Crystal record: Nb2WMoS8 (Pmm2)

Nb2WMoS8 was derived from W3MoS8 (Pmm2; itself made from WS2 by substitution) by replacing 66.7% of the W by Nb in an ordered pattern.

Method
rev-vdW-DF2: plane-wave DFT (VASP), gave the structure

Computing times, on virtual CPUs of a shared server
Method | k-points | One run
rev-vdW-DF2 (VASP) | 9×3×5 | not given
r2SCAN (Quantum ESPRESSO) | 9×3×5 | 7.7 min on 8 CPUs
HSE03 (VASP) | 5×1×3 | not given
One run is the wall time to compute the 12-atom cell from scratch, at fixed geometry with those k-points, plus any analysis of its bands, orbitals and charges, which differs between methods.

The density of states is a broadened average over interpolated bands, and can be 20% or more from the value at the Fermi level itself. The orbitals' densities at the program's own Fermi level add up to more than the rev-vdW-DF2 density of states. Two such values in three are over 10% too low, and some by half. The formation energy's elemental references include the S8 molecule.

Structure
The crystal is orthorhombic (Pmm2). Its primitive cell in POSCAR format:
Nb2WMoS8
1.0
-3.2503 0 0
0 12.1542 0
0 0 -5.6398
S Mo W Nb
8 1 1 2
Direct
0 0.3706 0.3392
0.5 0.8729 0.1703
0 0.6294 0.3392
0.5 0.1271 0.1703
0.5 0.373 0.8297
0 0.8698 0.6606
0.5 0.627 0.8297
0 0.1302 0.6606
0 0.5 0.6656
0 0 0.3364
0.5 0.5 0.1713
0.5 0 0.8271

Stability
Its rev-vdW-DF2 energy of mixing from W3MoS8 and Nb3MoS8 in the Pmm2 structure is +4 meV/atom.

Properties
Formation energy (eV/atom): rev-vdW-DF2 gives −1.099
Volume per atom (Å³): rev-vdW-DF2 gives 18.57
Density of states within 0.4 eV of E_F (states/eV per atom): rev-vdW-DF2 gives 0.45

It has no band gap in rev-vdW-DF2. The tight-binding model GFN1-xTB disagrees on the volume per atom, giving 16.76 Å³.